Computed properties of LuAgSe2 (P-421m)

LuAgSe2 was derived from YAgSe2 (P-421m) by replacing Y by Lu.

Method
VASP relaxed the cell in PBEsol, with PBE PAW potentials (Se, Ag, Lu), a 500 eV cutoff, Gaussian smearing of 0.02 eV. That geometry also served for the hybrid HSE06 (VASP). A copy was also relaxed with the machine-learned potential PET-OMat-S+D3(BJ) and r2SCAN (VASP).

Computing times, on virtual CPUs of a shared Intel Xeon server
Method | k-points | One run
PBEsol (VASP) | 4×4×6 | not given
r2SCAN (VASP) | 4×4×6 | not given
TASK (GPAW) | 4×4×6 | 2.8 min on 2 CPUs
HSE06 (VASP) | 2×2×3 | not given
HSEsol (VASP) | 2×2×3 | not given
PET-OMat-S+D3(BJ) | n/a | under 1 s on 1 CPU
One run is the wall time to compute the 8-atom cell from scratch, at fixed geometry with those k-points, plus any analysis of its bands, orbitals and charges, which differs between methods.

Structure
data_LuAgSe2
_symmetry_space_group_name_H-M 'P-421m'
_symmetry_Int_Tables_number 113
_cell_length_a 6.548
_cell_length_b 6.548
_cell_length_c 4.203
_cell_angle_alpha 90
_cell_angle_beta 90
_cell_angle_gamma 90
loop_
_atom_site_label
_atom_site_fract_x
_atom_site_fract_y
_atom_site_fract_z
Se1 0.2025 0.7025 0.2937
Lu1 0.5 0 0.1932
Ag1 0 0 0

Properties
Property | PBEsol | HSE06 | PET-OMat-S+D3(BJ) | r2SCAN
Band gap (eV) | 0.97 | 1.95 | n/a | 1.41
Formation energy (eV/atom) | −1.155 | n/a | −1.207 | −1.361
Volume per atom (Å³) | 22.53 | n/a | 22.48 | 23.54
Bulk modulus (GPa) | 62 | n/a | 60 | 66
Harmonic-mean electron mass (m_e) | 0.376 | n/a | n/a | 0.555
Harmonic-mean hole mass (m_e) | 0.46 | n/a | n/a | 0.53
Shear modulus (GPa) | 31 | n/a | 31 | 31
Debye temperature from elasticity (K) | 230 | n/a | 230 | 231

In PBEsol the gap is direct; the valence edge is mainly Se p and Ag d; the conduction edge is mainly Ag s, Lu d and Se s.

Stability
At 0 K, PBEsol finds no imaginary vibration at the zone centre.